Relaxed structures: TiCrCSi

A uniaxial stress strained TiCrCSi along [0001]. Positive strain is tensile. Indices refer to the conventional cell of the ordered crystal (R3m). The atoms and the rest of the lattice relaxed, so that the only stress is the imposed one.

TiCrCSi (R3m), -1.5% uniaxial strain along [0001], relaxed in r2SCAN (VASP):
{"group": "R3m", "cell": {"a": 2.978, "c": 18.448}, "sites": [["C", "3a", 0, 0, 0.7557], ["Cr", "3a", 0, 0, 0.4755], ["Si", "3a", 0, 0, 0.2432], ["Ti", "3a", 0, 0, 0.0255]]}

TiCrCSi (R3m), -1.5% uniaxial strain along [0001], relaxed in PBEsol (VASP):
{"group": "R3m", "cell": {"a": 2.942, "c": 18.462}, "sites": [["C", "3a", 0, 0, 0.244], ["Cr", "3a", 0, 0, 0.5248], ["Si", "3a", 0, 0, 0.7564], ["Ti", "3a", 0, 0, 0.9748]]}

TiCrCSi (R3m), -3% uniaxial strain along [0001], relaxed in r2SCAN (VASP):
{"group": "R3m", "cell": {"a": 2.995, "c": 18.168}, "sites": [["C", "3a", 0, 0, 0.2443], ["Cr", "3a", 0, 0, 0.5241], ["Si", "3a", 0, 0, 0.757], ["Ti", "3a", 0, 0, 0.9746]]}

TiCrCSi (R3m), -3% uniaxial strain along [0001], relaxed in PBEsol (VASP):
{"group": "R3m", "cell": {"a": 2.959, "c": 18.181}, "sites": [["C", "3a", 0, 0, 0.244], ["Cr", "3a", 0, 0, 0.5245], ["Si", "3a", 0, 0, 0.7566], ["Ti", "3a", 0, 0, 0.9749]]}

TiCrCSi (R3m), -4.5% uniaxial strain along [0001], relaxed in r2SCAN (VASP):
{"group": "R3m", "cell": {"a": 3.013, "c": 17.887}, "sites": [["C", "3a", 0, 0, 0.7557], ["Cr", "3a", 0, 0, 0.4763], ["Si", "3a", 0, 0, 0.2428], ["Ti", "3a", 0, 0, 0.0252]]}

TiCrCSi (R3m), -4.5% uniaxial strain along [0001], relaxed in PBEsol (VASP):
{"group": "R3m", "cell": {"a": 2.977, "c": 17.9}, "sites": [["C", "3a", 0, 0, 0.7561], ["Cr", "3a", 0, 0, 0.4758], ["Si", "3a", 0, 0, 0.2432], ["Ti", "3a", 0, 0, 0.0249]]}

TiCrCSi (R3m), -4.5% uniaxial strain along [0001], other dimensions held, relaxed in r2SCAN (VASP):
{"group": "R3m", "cell": {"a": 2.961, "c": 17.887}, "sites": [["C", "3a", 0, 0, 0.2444], ["Cr", "3a", 0, 0, 0.5233], ["Si", "3a", 0, 0, 0.7567], ["Ti", "3a", 0, 0, 0.9756]]}

TiCrCSi (R3m), -4.5% uniaxial strain along [0001], other dimensions held, relaxed in PBEsol (VASP):
{"group": "R3m", "cell": {"a": 2.926, "c": 17.9}, "sites": [["C", "3a", 0, 0, 0.756], ["Cr", "3a", 0, 0, 0.4763], ["Si", "3a", 0, 0, 0.2436], ["Ti", "3a", 0, 0, 0.0242]]}
